Relaxed structures: PdNiIn2

One point defect at a time was put into PdNiIn2: Ni vacancy; Pd-on-Ni antisite; Ni-on-Pd antisite. The perfect cell has 32 atoms. Its lattice was held, and the atoms relaxed.

PdNiIn2 (Fm-3m), relaxed in PBEsol:
{"group": "Fm-3m", "cell": {"a": 6.365}, "sites": [["In", "8c", 0.25, 0.25, 0.25], ["Ni", "4a", 0, 0, 0], ["Pd", "4b", 0, 0, 0.5]]}

A neutral Ni vacancy in PdNiIn2 (Fm-3m), 32-atom cell, relaxed in r2SCAN:
{"group": "Fm-3m", "cell": {"a": 12.799}, "sites": [["In", "32f", 0.1248, 0.1248, 0.1248], ["In", "32f", 0.1251, 0.1251, 0.3749], ["Ni", "4b", 0, 0, 0.5], ["Ni", "24d", 0, 0.25, 0.25], ["Pd", "8c", 0.25, 0.25, 0.25], ["Pd", "24e", 0, 0, 0.2497]]}

A neutral Ni vacancy in PdNiIn2 (Fm-3m), 32-atom cell, relaxed in PBEsol:
{"group": "Fm-3m", "cell": {"a": 12.73}, "sites": [["In", "32f", 0.1245, 0.1245, 0.1245], ["In", "32f", 0.1252, 0.1252, 0.3748], ["Ni", "4b", 0, 0, 0.5], ["Ni", "24d", 0, 0.25, 0.25], ["Pd", "8c", 0.25, 0.25, 0.25], ["Pd", "24e", 0, 0, 0.2502]]}

A neutral Pd-on-Ni antisite in PdNiIn2 (Fm-3m), 32-atom cell, relaxed in r2SCAN:
{"group": "Fm-3m", "cell": {"a": 12.799}, "sites": [["In", "32f", 0.1245, 0.1245, 0.3755], ["In", "32f", 0.1269, 0.1269, 0.1269], ["Ni", "4b", 0, 0, 0.5], ["Ni", "24d", 0, 0.25, 0.25], ["Pd", "4a", 0, 0, 0], ["Pd", "8c", 0.25, 0.25, 0.25], ["Pd", "24e", 0, 0, 0.2493]]}

A neutral Pd-on-Ni antisite in PdNiIn2 (Fm-3m), 32-atom cell, relaxed in PBEsol:
{"group": "Fm-3m", "cell": {"a": 12.73}, "sites": [["In", "32f", 0.1245, 0.1245, 0.3755], ["In", "32f", 0.1269, 0.1269, 0.1269], ["Ni", "4b", 0, 0, 0.5], ["Ni", "24d", 0, 0.25, 0.25], ["Pd", "4a", 0, 0, 0], ["Pd", "8c", 0.25, 0.25, 0.25], ["Pd", "24e", 0, 0, 0.2492]]}

A neutral Ni-on-Pd antisite in PdNiIn2 (Fm-3m), 32-atom cell, relaxed in r2SCAN:
{"group": "Fm-3m", "cell": {"a": 12.799}, "sites": [["In", "32f", 0.1226, 0.1226, 0.3774], ["In", "32f", 0.1255, 0.1255, 0.1255], ["Ni", "4b", 0, 0, 0.5], ["Ni", "8c", 0.25, 0.25, 0.25], ["Ni", "24e", 0, 0, 0.2499], ["Pd", "4a", 0, 0, 0], ["Pd", "24d", 0, 0.25, 0.25]]}

A neutral Ni-on-Pd antisite in PdNiIn2 (Fm-3m), 32-atom cell, relaxed in PBEsol:
{"group": "Fm-3m", "cell": {"a": 12.73}, "sites": [["In", "32f", 0.1226, 0.1226, 0.3774], ["In", "32f", 0.1255, 0.1255, 0.1255], ["Ni", "4b", 0, 0, 0.5], ["Ni", "8c", 0.25, 0.25, 0.25], ["Ni", "24e", 0, 0, 0.2495], ["Pd", "4a", 0, 0, 0], ["Pd", "24d", 0, 0.25, 0.25]]}
